Relaxed structures from a DFT study of interstitial Si in BAs (F-43m)

They can include metastable forms and reference structures, such as a clean host or a free molecule. Learned potentials proposed many of the starting structures, and made any amorphous part.

A periodic cell (As27B27Si, charge +2), relaxed in r2SCAN:
55
Lattice="-7.1767 0 7.1767 0 7.1767 7.1767 -7.1767 7.1767 0" pbc="T T T"
B -2.366 2.366 0.044
B -4.81 4.808 0.044
B -7.176 7.174 0.015
B -2.367 0.041 2.38
B -4.782 2.394 2.399
B -0.041 2.366 2.379
B -7.135 4.807 2.38
B -2.394 4.779 2.399
B -4.81 7.132 2.38
As -3.588 3.586 3.585
As -5.975 5.971 3.594
As -8.378 8.378 3.593
B -4.81 0.029 4.82
B -7.148 2.365 4.82
B -2.397 2.396 4.786
B -4.779 4.777 4.787
B -0.03 4.807 4.821
B -2.366 7.145 4.82
B -7.176 7.175 4.777
B -4.778 9.569 4.79
As -5.976 3.59 5.976
As -8.344 6.004 5.987
As -3.593 5.975 5.977
As -6.008 8.345 5.988
As -10.759 8.375 5.978
As -8.377 10.758 5.977
B -4.81 2.365 7.153
B -7.178 4.772 7.174
B -2.366 4.807 7.153
B -9.578 7.173 7.174
B -4.775 7.176 7.175
B -7.175 9.578 7.174
As -10.763 10.762 8.225
As -5.992 5.987 8.342
As -8.362 8.363 8.342
As -8.374 3.595 8.375
As -10.755 5.977 8.374
As -13.162 8.366 8.379
As -3.598 8.374 8.373
As -5.979 10.755 8.374
As -8.367 13.16 8.379
B -4.796 4.798 9.566
B -7.177 7.175 9.575
B -9.56 9.554 9.567
As -8.373 5.978 10.753
As -10.77 8.22 10.766
As -5.981 8.372 10.753
As -13.306 10.759 10.766
Si -10.768 10.766 10.767
As -8.226 10.768 10.766
As -10.76 13.308 10.766
B -9.574 11.953 11.964
As -8.369 8.368 13.169
As -13.16 13.158 13.167
As -10.765 10.763 13.31

A periodic cell (As27B27Si, charge +4), relaxed in r2SCAN:
55
Lattice="-7.1767 0 7.1767 0 7.1767 7.1767 -7.1767 7.1767 0" pbc="T T T"
B -4.727 2.378 2.404
B -7.191 4.84 2.404
B -9.543 7.201 2.397
As -3.569 3.612 3.576
As -5.954 5.998 3.576
As -8.349 8.395 3.574
B -4.729 0.066 4.74
B -2.377 2.397 4.744
B -9.506 4.842 4.739
B -7.171 7.189 4.744
B -7.153 2.419 4.769
B -4.771 4.796 4.769
As -5.96 3.61 5.96
As -8.336 6.006 5.963
As -3.572 5.994 5.95
As -5.943 8.27 5.993
As -10.738 8.412 5.962
As -8.471 10.803 5.988
Si -5.974 10.777 5.953
B -4.765 2.423 7.148
B -7.149 4.802 7.148
B -9.574 7.172 7.131
B -7.197 0.057 7.202
B -9.517 2.373 7.205
B -2.395 4.851 7.206
B -4.715 7.17 7.207
B -7.19 9.553 7.206
As -8.342 3.615 8.346
As -5.968 5.997 8.346
As -13.127 8.407 8.346
As -10.747 10.781 8.345
As -10.754 5.993 8.352
As -8.402 8.347 8.375
As -3.552 8.383 8.376
As -8.36 13.194 8.374
As -6 10.743 8.496
B -7.186 2.382 9.531
B -9.565 4.783 9.532
B -4.728 4.84 9.523
B -11.963 7.181 9.534
B -7.141 7.192 9.548
B -9.556 9.608 9.549
As -13.123 10.798 10.605
As -8.387 6.024 10.71
As -10.725 8.358 10.711
As -10.737 13.187 10.749
As -5.971 8.4 10.751
As -8.349 10.777 10.75
B -7.148 4.853 11.92
B -11.891 9.603 11.925
B -9.551 7.196 11.961
As -8.348 8.403 13.129
As -10.588 10.769 13.122
As -13.154 13.34 13.123
B -11.973 11.951 14.274

A periodic cell (As27B27Si), relaxed in r2SCAN:
55
Lattice="-7.1767 0 7.1767 0 7.1767 7.1767 -7.1767 7.1767 0" pbc="T T T"
Si -7.564 6.762 1.569
B -2.406 0.071 2.416
B -4.765 2.413 2.376
B -7.085 4.793 2.431
As -3.562 3.606 3.564
As -5.915 6.009 3.584
As -8.326 8.407 3.56
B -4.765 0.008 4.761
B -7.164 2.418 4.76
B -2.353 2.397 4.75
B -9.546 4.805 4.766
B -4.757 4.817 4.764
B -7.142 7.198 4.778
As -5.966 3.619 5.928
As -8.346 6.002 5.95
As -3.587 6.009 5.927
As -10.731 8.38 5.925
As -8.349 10.763 5.927
As -5.957 8.398 5.962
B -7.036 0.142 7.014
B -2.552 4.635 6.968
B -4.769 2.4 7.071
B -7.154 4.806 7.144
B -9.543 7.196 7.143
B -9.541 2.414 7.151
B -11.937 4.813 7.152
B -4.762 7.193 7.158
B -7.161 9.596 7.16
As -8.347 3.616 8.339
As -10.732 6.004 8.34
As -5.967 5.996 8.343
As -8.354 8.386 8.342
As -3.564 8.396 8.337
As -13.052 8.473 8.295
As -10.852 10.677 8.286
As -5.957 10.797 8.341
As -9.088 12.46 8.692
B -7.135 2.435 9.531
B -9.546 4.803 9.547
B -4.786 4.787 9.538
B -11.912 7.215 9.537
B -7.156 7.197 9.549
B -9.561 9.572 9.533
As -8.352 6 10.74
As -10.732 8.391 10.741
As -5.962 8.391 10.743
As -13.145 10.792 10.744
As -8.346 10.759 10.755
As -10.779 13.177 10.76
B -7.162 4.814 11.949
B -9.536 7.194 11.947
B -11.937 9.591 11.938
As -8.347 8.409 13.115
As -10.742 10.788 13.13
As -13.123 13.181 13.117

A periodic cell (As27B27Si, charge -2), relaxed in r2SCAN:
55
Lattice="-7.1767 0 7.1767 0 7.1767 7.1767 -7.1767 7.1767 0" pbc="T T T"
Si -6.462 7.801 1.514
B -2.399 4.753 2.377
B -4.857 7.047 2.415
B -7.314 9.484 2.468
As -3.588 3.573 3.589
As -5.981 5.915 3.624
As -8.458 8.346 3.654
B -4.788 4.79 4.763
B -7.2 7.135 4.805
B -11.966 7.174 4.801
B -9.6 9.533 4.814
B -4.807 9.551 4.782
B -7.18 11.945 4.804
As -5.951 3.612 5.89
As -3.579 5.994 5.939
As -8.381 5.932 5.996
As -5.991 8.346 5.97
As -10.758 8.364 5.971
As -8.372 10.756 5.964
B -4.484 2.681 6.889
B -2.303 4.866 7.119
B -0.064 7.121 7.093
B -7.158 4.71 7.187
B -9.592 7.155 7.193
B -4.792 7.151 7.169
B -7.182 9.548 7.169
B -2.408 9.545 7.169
B -4.793 11.945 7.164
As -10.552 10.907 8.304
As -8.361 13.162 8.35
As -8.391 3.524 8.382
As -5.971 5.934 8.361
As -10.793 5.959 8.375
As -8.373 8.349 8.364
As -3.596 8.349 8.365
As -5.989 10.747 8.365
As -12.556 9.619 8.539
B -9.554 9.574 9.537
B -11.961 11.922 9.55
B -7.172 7.142 9.558
B -4.784 9.552 9.568
B -7.186 11.936 9.578
B -9.587 14.331 9.587
As -10.839 8.378 10.667
As -8.385 5.963 10.757
As -5.984 8.35 10.755
As -8.37 10.738 10.761
As -13.203 10.751 10.799
As -10.777 13.155 10.764
B -9.605 7.219 11.909
B -7.165 9.555 11.951
B -9.581 11.938 11.958
As -8.382 8.36 13.126
As -10.782 10.734 13.141
As -13.174 13.147 13.145

A periodic cell (As27B27Si, charge -1, atomic moments summing to 0.5 μB), relaxed in r2SCAN:
55
Lattice="-7.1767 0 7.1767 0 7.1767 7.1767 -7.1767 7.1767 0" pbc="T T T"
Si -7.676 6.655 1.524
B -2.314 0.106 2.406
B -4.751 2.422 2.363
B -7.047 4.869 2.423
As -3.558 3.612 3.573
As -5.887 6.009 3.618
As -8.341 8.441 3.607
B -4.748 0.004 4.749
B -7.168 2.432 4.748
B -9.537 4.816 4.761
B -4.747 4.82 4.778
B -7.129 7.216 4.788
B -9.53 9.592 4.774
As -5.968 3.612 5.931
As -3.585 6 5.926
As -10.74 8.381 5.931
As -8.354 10.771 5.926
As -8.339 6.01 5.951
As -5.944 8.412 5.977
B -2.615 4.573 6.927
B -7.064 0.106 7.027
B -9.532 2.419 7.146
B -4.817 2.356 7.086
B -11.93 4.82 7.146
B -7.148 4.81 7.148
B -9.539 7.203 7.147
B -4.737 7.197 7.169
B -7.157 9.621 7.17
As -8.34 3.615 8.345
As -10.732 6.011 8.345
As -5.952 6 8.344
As -13.106 8.42 8.316
As -8.35 8.402 8.343
As -3.53 8.399 8.349
As -10.9 10.63 8.289
As -5.949 10.824 8.352
As -9.191 12.349 8.622
B -9.542 4.807 9.548
B -4.78 4.784 9.537
B -7.146 7.206 9.545
B -9.562 9.581 9.534
B -7.142 2.427 9.553
B -11.915 7.212 9.554
As -8.345 6.007 10.736
As -10.729 8.39 10.746
As -5.95 8.403 10.738
As -13.145 10.793 10.749
As -8.331 10.804 10.726
As -10.737 13.193 10.729
B -7.162 4.814 11.946
B -9.536 7.192 11.945
B -11.929 9.599 11.943
As -8.338 8.408 13.107
As -10.727 10.8 13.125
As -13.119 13.189 13.106

A periodic cell (As27B27Si, charge +1, atomic moments summing to 0.5 μB), relaxed in r2SCAN:
55
Lattice="-7.1767 0 7.1767 0 7.1767 7.1767 -7.1767 7.1767 0" pbc="T T T"
B -2.37 2.369 0.035
B -4.807 4.804 0.035
B -7.176 7.175 0.005
B -2.361 0.054 2.381
B -4.781 2.395 2.4
B -0.057 2.358 2.381
B -7.12 4.815 2.382
B -2.395 4.778 2.4
B -4.815 7.119 2.381
As -3.588 3.586 3.589
As -5.971 5.97 3.596
As -8.382 8.38 3.596
B -4.801 0.035 4.819
B -7.138 2.375 4.822
B -4.778 4.777 4.798
B -0.038 4.798 4.821
B -2.376 7.138 4.819
B -7.177 7.175 4.781
B -9.575 9.572 4.798
As -5.978 3.588 5.984
As -8.348 6 5.987
As -3.59 5.976 5.985
As -10.763 8.373 5.985
As -6.005 8.35 5.987
As -8.375 10.762 5.984
B -4.81 2.366 7.16
B -7.179 4.773 7.183
B -2.366 4.806 7.16
B -9.576 7.172 7.182
B -4.777 7.178 7.182
B -7.174 9.576 7.182
As -10.765 10.764 8.225
As -8.379 3.591 8.371
As -10.758 5.972 8.37
As -5.986 5.981 8.357
As -13.166 8.362 8.376
As -8.367 8.369 8.358
As -3.595 8.378 8.37
As -5.975 10.759 8.371
As -8.363 13.164 8.376
B -7.176 7.175 9.579
B -9.574 9.569 9.6
B -11.956 11.958 9.6
Si -10.766 10.765 10.74
As -8.375 5.974 10.754
As -10.779 8.204 10.753
As -5.978 8.375 10.754
As -13.326 10.746 10.756
As -8.206 10.779 10.757
As -10.75 13.324 10.752
B -11.962 9.565 11.942
B -9.567 11.962 11.942
As -8.37 8.369 13.154
As -13.159 13.157 13.154
As -10.765 10.763 13.287

A periodic cell (As27B27Si, charge +3, atomic moments summing to 0.6 μB), relaxed in r2SCAN:
55
Lattice="-7.1767 0 7.1767 0 7.1767 7.1767 -7.1767 7.1767 0" pbc="T T T"
B -4.729 2.381 2.412
B -7.189 4.839 2.412
B -9.548 7.198 2.4
As -3.568 3.617 3.571
As -5.95 5.999 3.57
As -8.354 8.391 3.575
B -4.738 0.057 4.747
B -2.402 2.389 4.749
B -9.514 4.832 4.747
B -7.18 7.165 4.749
B -7.153 2.418 4.771
B -4.767 4.8 4.771
As -3.569 5.997 5.945
As -5.96 3.609 5.954
As -8.346 5.996 5.964
As -5.949 8.247 5.965
As -10.749 8.402 5.963
As -8.496 10.797 5.964
Si -5.962 10.784 5.958
B -9.552 7.194 7.142
B -7.195 0.054 7.202
B -9.518 2.376 7.204
B -4.769 2.421 7.152
B -11.949 4.798 7.154
B -7.15 4.799 7.153
B -2.401 4.844 7.202
B -4.725 7.166 7.201
B -7.158 9.587 7.165
As -8.346 3.616 8.344
As -5.969 5.996 8.345
As -13.128 8.401 8.345
As -10.749 10.78 8.343
As -10.726 6.018 8.356
As -8.38 8.369 8.358
As -3.557 8.382 8.37
As -8.363 13.19 8.371
As -5.965 10.781 8.5
B -7.187 2.384 9.527
B -9.553 4.789 9.543
B -4.734 4.834 9.526
B -11.956 7.192 9.542
B -7.142 7.203 9.544
B -9.545 9.605 9.545
As -13.136 10.786 10.597
As -8.375 6.023 10.706
As -10.724 8.371 10.706
As -5.97 8.399 10.746
As -8.35 10.779 10.746
As -10.742 13.181 10.75
B -7.171 4.825 11.932
B -11.921 9.575 11.932
B -9.548 7.198 11.954
As -8.35 8.399 13.123
As -10.596 10.774 13.136
As -13.149 13.331 13.137

A periodic cell (As27B27Si, charge +1, atomic moments summing to 0.6 μB), relaxed in r2SCAN:
55
Lattice="-7.1767 0 7.1767 0 7.1767 7.1767 -7.1767 7.1767 0" pbc="T T T"
B -2.375 4.707 2.432
B -4.797 7.146 2.397
Si -1.151 3.221 3.454
As -3.741 3.558 3.607
As -6.007 5.966 3.574
As -8.574 8.098 3.707
B -0.051 4.701 4.734
B -4.84 4.787 4.813
B -7.18 7.133 4.81
B -2.414 7.166 4.788
B -4.777 9.543 4.778
B -9.666 9.536 4.854
As -6.001 3.566 5.975
As -8.389 5.966 5.976
As -3.607 5.968 5.976
As -10.845 8.319 6.019
As -6.005 8.373 5.959
As -8.407 10.741 6.067
B -7.158 4.82 7.125
B -2.412 9.531 7.145
B -2.43 4.779 7.199
B -9.59 7.145 7.187
B -4.804 7.181 7.163
B -0.032 7.151 7.172
B -11.993 9.546 7.187
B -7.194 9.534 7.197
B -4.808 11.931 7.171
As -8.363 3.612 8.183
As -13.165 8.331 8.345
As -10.783 5.929 8.364
As -5.985 5.988 8.362
As -8.397 8.347 8.37
As -3.611 8.363 8.366
As -10.781 10.743 8.363
As -6.009 10.747 8.365
As -8.395 13.137 8.365
B -6.975 2.549 9.393
B -4.74 4.82 9.538
B -2.474 7.101 9.543
B -7.193 7.172 9.567
B -4.846 9.531 9.562
B -9.586 9.55 9.564
B -7.202 11.943 9.566
As -12.998 10.817 10.719
As -8.386 6.014 10.761
As -10.776 8.348 10.75
As -6.011 8.348 10.761
As -8.392 10.745 10.755
As -10.786 13.135 10.757
B -4.817 7.148 11.962
B -7.199 9.551 11.957
B -9.582 11.942 11.955
As -8.388 8.346 13.142
As -10.78 10.748 13.145
As -13.17 13.135 13.15

A periodic cell (As27B27Si), relaxed in r2SCAN:
55
Lattice="-7.1767 0 7.1767 0 7.1767 7.1767 -7.1767 7.1767 0" pbc="T T T"
B -2.393 4.752 2.411
B -4.804 7.153 2.415
As -8.289 8.411 3.374
As -3.554 3.511 3.604
As -5.961 5.95 3.57
B -6.835 7.43 4.526
B -4.764 4.75 4.777
B -9.46 9.403 4.882
Si -8.231 7.813 5.733
As -5.774 8.472 5.887
As -5.99 3.594 5.961
As -3.571 5.96 5.956
As -10.88 8.339 6.027
As -8.347 10.767 5.976
As -8.689 5.677 6.18
B -4.75 7.178 7.139
B -7.174 9.49 7.115
B -9.553 2.393 7.165
B -4.825 2.403 7.195
B -7.171 4.768 7.176
B -9.554 11.949 7.161
B -4.792 11.947 7.187
B -9.701 7.14 7.295
As -5.988 6.008 8.314
As -8.362 13.132 8.349
As -8.356 3.593 8.36
As -10.842 5.944 8.447
As -13.15 8.363 8.367
As -8.385 8.36 8.406
As -3.575 8.368 8.351
As -5.97 10.744 8.364
As -10.763 10.766 8.358
B -7.126 2.46 9.498
B -4.779 4.824 9.53
B -9.541 14.334 9.527
B -7.176 7.161 9.569
B -4.774 9.55 9.564
B -9.574 9.57 9.572
B -7.178 11.946 9.567
As -10.756 8.366 10.744
As -13.125 10.802 10.733
As -10.759 13.173 10.743
As -8.37 5.964 10.754
As -5.985 8.365 10.752
As -8.375 10.76 10.751
B -9.56 7.17 11.948
B -11.868 9.645 11.914
B -9.64 11.901 11.914
B -4.816 7.157 11.96
B -7.181 9.564 11.952
B -14.348 11.957 11.955
As -8.368 8.363 13.144
As -10.759 10.767 13.142
As -13.164 13.139 13.15
B -14.348 14.346 14.347

A periodic cell (As27B27Si), relaxed in r2SCAN:
55
Lattice="-7.1767 0 7.1767 0 7.1767 7.1767 -7.1767 7.1767 0" pbc="T T T"
B -0.051 2.422 2.447
B -2.415 4.755 2.371
B -4.745 7.12 2.455
As -3.599 3.575 3.592
As -5.995 5.967 3.59
As -8.384 8.356 3.588
B -0.054 4.699 4.741
B -2.484 7.125 4.736
B -4.78 4.799 4.793
B -7.188 7.164 4.792
B -4.809 9.545 4.79
B -9.548 9.572 4.79
B -7.164 2.316 4.877
B -12.033 7.188 4.875
As -5.965 3.639 5.985
As -8.385 5.967 5.984
As -3.602 5.964 5.992
As -10.71 8.391 5.983
As -5.996 8.357 5.991
As -8.389 10.751 5.993
Si -6.172 0.999 6.66
B -0.317 6.882 6.958
B -7.188 4.778 7.196
B -9.573 7.166 7.196
B -4.803 7.159 7.191
B -2.437 9.527 7.193
B -7.193 9.551 7.191
B -11.857 9.674 7.203
B -4.824 11.921 7.197
B -9.548 11.98 7.209
As -8.387 3.548 8.356
As -10.797 5.965 8.36
As -5.995 5.97 8.386
As -3.617 8.349 8.396
As -8.382 8.36 8.386
As -6.002 10.738 8.398
As -10.701 10.828 8.396
As -8.405 13.127 8.42
As -12.845 8.669 8.759
B -7.196 7.158 9.582
B -4.807 9.544 9.591
B -9.572 9.554 9.592
B -7.188 11.938 9.599
B -11.976 11.96 9.593
B -9.592 14.342 9.599
As -8.409 5.947 10.745
As -10.771 8.34 10.773
As -5.999 8.354 10.767
As -8.37 10.725 10.797
As -13.19 10.761 10.772
As -10.802 13.162 10.8
B -9.586 11.943 11.978
As -8.574 8.291 13.085
As -13.236 12.964 13.095
As -10.789 10.742 13.161

A periodic cell (As27B27Si, charge -1, atomic moments summing to 0.6 μB), relaxed in r2SCAN:
55
Lattice="-7.1767 0 7.1767 0 7.1767 7.1767 -7.1767 7.1767 0" pbc="T T T"
Si -1.603 3.199 1.711
B -4.807 7.164 2.384
B -2.466 4.762 2.492
B -7.208 9.51 2.489
As -3.637 3.572 3.625
As -5.987 5.977 3.593
As -8.396 8.328 3.624
B -4.735 4.79 4.76
B -2.433 7.129 4.829
B -7.173 7.229 4.761
B -9.607 9.537 4.827
B -4.843 9.539 4.828
B -7.215 11.933 4.832
B -7.216 2.39 4.875
B -9.578 4.754 4.877
As -5.84 3.619 5.91
As -8.349 6.126 5.918
As -3.621 5.958 6.018
As -10.799 8.343 6.026
As -6.012 8.349 6.019
As -8.412 10.734 6.024
B -6.817 5.139 6.897
As -8.178 3.787 6.973
B -4.866 7.105 7.236
B -9.575 7.157 7.224
B -7.212 9.541 7.227
B -11.987 9.569 7.221
B -9.605 11.934 7.226
B -4.819 11.923 7.226
B -7.226 14.328 7.227
B -2.571 9.397 7.306
As -10.765 5.929 8.401
As -3.72 8.249 8.431
As -8.405 8.349 8.428
As -13.218 8.383 8.399
As -10.796 10.74 8.427
As -6.017 10.735 8.421
As -8.412 13.127 8.422
As -5.997 5.967 8.453
B -7.229 7.137 9.63
B -9.597 9.549 9.63
B -4.845 9.522 9.631
B -12.006 11.914 9.632
B -7.208 11.936 9.619
B -9.623 14.301 9.63
As -8.425 5.935 10.806
As -10.806 8.343 10.803
As -6.043 8.345 10.822
As -13.213 10.723 10.807
As -8.402 10.744 10.819
As -10.801 13.1 10.823
B -12.002 14.319 12.012
As -8.454 8.312 13.214
As -10.834 10.693 13.213
As -13.198 13.127 13.209

A periodic cell (As27B27Si, charge -2), relaxed in r2SCAN:
55
Lattice="-7.1767 0 7.1767 0 7.1767 7.1767 -7.1767 7.1767 0" pbc="T T T"
B -2.453 4.759 2.439
B -7.209 9.528 2.434
B -4.969 7.017 2.501
As -3.623 3.553 3.64
As -6.102 5.856 3.639
As -8.403 8.336 3.634
Si -3.989 7.994 4.083
B -0.041 4.785 4.758
B -11.983 7.148 4.846
B -7.223 7.128 4.843
B -9.596 9.537 4.838
B -4.837 4.727 4.85
B -2.452 7.113 4.915
B -4.844 9.547 4.855
As -6.016 3.523 6.043
As -3.611 5.92 6.034
As -8.439 5.963 6.036
As -10.792 8.344 6.034
As -5.994 8.355 5.997
As -8.377 10.762 5.984
B -7.084 9.589 7.12
B -7.222 4.753 7.223
B -2.404 4.812 7.166
B -4.817 7.138 7.222
B -2.428 9.541 7.222
B -4.837 11.885 7.203
B -7.233 14.324 7.219
B -9.63 7.201 7.32
B -11.961 9.532 7.273
As -8.173 8.425 8.273
As -10.723 10.85 8.337
As -8.417 3.558 8.425
As -10.863 5.888 8.406
As -6.007 5.945 8.417
As -13.207 8.301 8.428
As -3.622 8.337 8.418
As -6.003 10.734 8.395
As -8.403 13.119 8.403
B -9.218 9.889 9.273
As -10.406 8.355 9.355
B -7.188 7.182 9.604
B -4.818 9.536 9.621
B -11.958 11.925 9.61
B -7.254 11.875 9.624
B -9.596 14.315 9.618
As -8.464 6.024 10.774
As -6.005 8.339 10.821
As -13.16 10.718 10.782
As -8.392 10.724 10.823
As -10.792 13.12 10.819
B -7.224 9.514 12.025
B -9.604 11.909 12.015
As -8.431 8.32 13.205
As -10.815 10.711 13.182
As -13.204 13.119 13.188

A periodic cell (As27B27Si, charge -2), relaxed in r2SCAN:
55
Lattice="-7.1767 0 7.1767 0 7.1767 7.1767 -7.1767 7.1767 0" pbc="T T T"
B -0.017 0.013 0.002
B -2.417 0.026 2.402
B -0.023 2.412 2.4
B -2.415 4.793 2.395
As -3.561 3.541 3.6
As -5.984 5.98 3.561
As -8.388 8.391 3.6
B -4.778 4.771 4.762
B -7.18 7.17 4.761
B -9.492 9.46 5.029
As -8.43 5.947 5.913
As -11.006 8.262 5.858
As -5.93 8.404 5.88
As -8.311 10.931 5.879
As -6 3.595 5.963
As -3.591 5.987 5.958
Si -8.776 8.601 6.835
B -9.792 6.997 6.956
B -7.041 9.661 6.981
B -4.791 7.203 7.135
B -4.828 2.358 7.155
B -11.948 4.823 7.185
B -7.216 4.803 7.151
B -2.369 4.813 7.161
B -2.413 9.584 7.171
As -6.026 6.023 8.313
As -10.737 10.731 8.301
As -5.964 10.8 8.332
As -8.389 3.607 8.365
As -10.773 5.993 8.358
As -13.184 8.386 8.377
As -3.607 8.389 8.358
As -8.391 13.181 8.377
As -8.046 8.852 8.879
B -4.793 4.789 9.48
B -11.966 7.188 9.556
B -7.182 7.177 9.571
B -4.805 9.579 9.565
B -7.197 11.966 9.563
B -9.661 9.672 9.708
As -8.385 6.012 10.71
As -10.781 8.388 10.745
As -6.016 8.365 10.739
As -13.149 10.804 10.72
As -10.811 13.158 10.722
As -8.432 10.832 10.807
B -7.127 4.897 11.901
B -4.927 7.125 11.879
B -9.58 7.186 11.94
B -11.929 9.594 11.908
B -9.605 11.973 11.941
B -7.204 9.587 11.953
As -8.388 8.384 13.148
As -10.777 10.789 13.138
As -13.175 13.173 13.138

A periodic cell (As27B27Si), relaxed in r2SCAN:
55
Lattice="-7.1767 0 7.1767 0 7.1767 7.1767 -7.1767 7.1767 0" pbc="T T T"
B -4.795 7.138 2.394
B -2.322 4.623 2.49
Si -1.073 3.024 3.355
As -3.728 3.547 3.639
As -6.02 5.98 3.576
As -8.717 8.068 3.8
B -0.041 4.684 4.724
B -4.854 4.788 4.808
B -7.2 7.154 4.792
B -2.407 7.158 4.777
B -9.736 9.523 4.916
As -6.017 8.393 5.931
As -6 3.571 5.982
As -8.38 5.978 5.977
As -3.616 5.974 5.972
As -8.422 10.741 6.026
As -10.874 8.326 6.064
B -7.156 4.841 7.117
B -4.811 7.206 7.147
B -2.429 4.78 7.191
B -9.6 7.135 7.202
B -0.028 7.155 7.181
B -12.011 9.536 7.209
B -7.207 9.546 7.185
B -4.802 11.936 7.177
As -8.33 3.623 8.17
As -10.764 5.9 8.396
As -5.977 6.004 8.353
As -13.168 8.336 8.363
As -8.399 8.347 8.369
As -3.61 8.377 8.358
As -10.785 10.75 8.361
As -6.012 10.75 8.363
As -8.401 13.146 8.365
B -6.864 2.639 9.318
B -4.719 4.852 9.534
B -2.487 7.111 9.532
B -7.199 7.164 9.571
B -4.844 9.541 9.574
B -9.586 9.556 9.564
B -7.208 11.949 9.565
As -10.776 8.347 10.748
As -12.979 10.855 10.681
As -8.378 5.977 10.766
As -6.013 8.345 10.765
As -8.394 10.75 10.758
As -10.783 13.151 10.757
B -11.955 9.563 11.932
B -7.198 9.554 11.961
B -9.579 11.954 11.958
B -11.997 14.327 11.979
As -8.388 8.34 13.14
As -10.778 10.752 13.143
As -13.179 13.125 13.152
B -9.571 9.54 14.319

A periodic cell (As64B64Si, charge +2), relaxed in r2SCAN:
129
Lattice="-9.5689 0 9.5689 0 9.5689 9.5689 -9.5689 9.5689 0" pbc="T T T"
B -0.003 0.003 0.004
B -2.391 2.391 0.006
B -4.757 4.757 0.054
B -7.204 7.203 0.053
B -2.389 0.005 2.393
B -4.777 2.394 2.397
B -0.004 2.39 2.393
B -7.175 4.786 2.405
B -2.392 4.778 2.396
B -9.569 7.185 2.395
B -4.785 7.176 2.403
B -7.184 9.57 2.395
As -3.589 3.591 3.595
As -5.98 5.981 3.598
As -8.371 8.372 3.595
As -10.765 10.766 3.59
B -4.757 0.05 4.76
B -7.175 2.399 4.79
B -2.392 2.393 4.782
B -9.562 4.786 4.789
B -4.785 4.785 4.789
B -0.049 4.757 4.76
B -11.913 7.204 4.761
B -7.177 7.177 4.789
B -2.398 7.176 4.789
B -9.57 9.57 4.782
B -4.786 9.562 4.79
B -7.204 11.914 4.761
As -5.98 3.593 5.985
As -8.368 5.98 5.985
As -3.593 5.981 5.984
As -10.748 8.383 5.988
As -5.981 8.368 5.985
As -8.383 10.748 5.988
As -13.147 10.783 5.987
As -10.782 13.148 5.988
B -7.204 0.052 7.209
B -9.57 2.392 7.188
B -4.785 2.399 7.18
B -11.911 4.756 7.208
B -7.177 4.785 7.181
B -2.4 4.785 7.18
B -14.349 7.185 7.185
B -9.563 7.176 7.18
B -4.785 7.176 7.181
B -0.05 7.204 7.209
B -11.958 9.574 7.173
B -7.176 9.562 7.18
B -2.391 9.571 7.188
B -4.757 11.912 7.208
B -9.575 11.956 7.174
B -7.181 14.352 7.184
As -8.372 3.59 8.375
As -10.747 5.984 8.388
As -5.982 5.981 8.372
As -13.134 8.392 8.398
As -8.369 8.369 8.376
As -3.59 8.372 8.374
As -5.984 10.747 8.387
As -15.545 10.783 8.389
As -10.765 10.763 8.379
As -8.393 13.135 8.397
As -13.159 13.158 8.377
As -10.783 15.545 8.388
B -7.186 2.392 9.573
B -9.57 4.776 9.573
B -4.787 4.787 9.567
B -11.955 7.169 9.579
B -7.175 7.175 9.569
B -2.391 7.185 9.573
B -14.36 9.572 9.576
B -9.566 9.565 9.57
B -4.776 9.571 9.574
B -11.963 11.962 9.57
B -7.169 11.956 9.579
B -9.573 14.359 9.578
As -10.767 3.586 10.768
As -13.146 5.984 10.787
As -8.385 5.983 10.751
As -15.545 8.383 10.787
As -10.765 8.375 10.768
As -5.982 8.385 10.751
As -17.946 10.764 10.769
As -13.154 10.763 10.768
As -8.375 10.763 10.768
As -3.585 10.767 10.769
As -15.547 13.146 10.751
As -5.984 13.146 10.787
As -10.765 13.152 10.768
As -13.145 15.546 10.751
As -8.383 15.545 10.787
As -10.764 17.947 10.769
B -7.205 4.757 11.916
B -4.756 7.205 11.916
B -9.575 7.169 11.959
B -11.963 9.566 11.966
B -7.169 9.574 11.961
B -14.361 11.955 11.958
B -9.566 11.962 11.966
B -11.956 14.359 11.96
As -15.55 15.55 13.002
As -10.783 5.984 13.149
As -8.395 8.394 13.137
As -5.983 10.784 13.149
As -13.137 13.134 13.139
As -10.747 15.546 13.15
As -13.158 8.372 13.162
As -15.546 10.748 13.15
As -10.764 10.763 13.156
As -17.947 13.152 13.156
As -8.372 13.157 13.162
As -13.151 17.948 13.156
B -7.184 7.186 14.35
B -9.573 9.574 14.364
B -11.954 11.955 14.363
B -14.35 14.352 14.352
As -10.783 8.384 15.549
As -13.146 10.748 15.549
As -8.385 10.783 15.549
As -10.748 13.145 15.549
As -15.548 13.002 15.553
As -13 15.549 15.555
As -18.101 15.551 15.552
Si -15.551 15.553 15.553
As -15.55 18.103 15.553
As -10.766 10.767 17.949
As -13.154 13.154 17.949
As -17.945 17.946 17.95
As -15.547 15.548 18.103
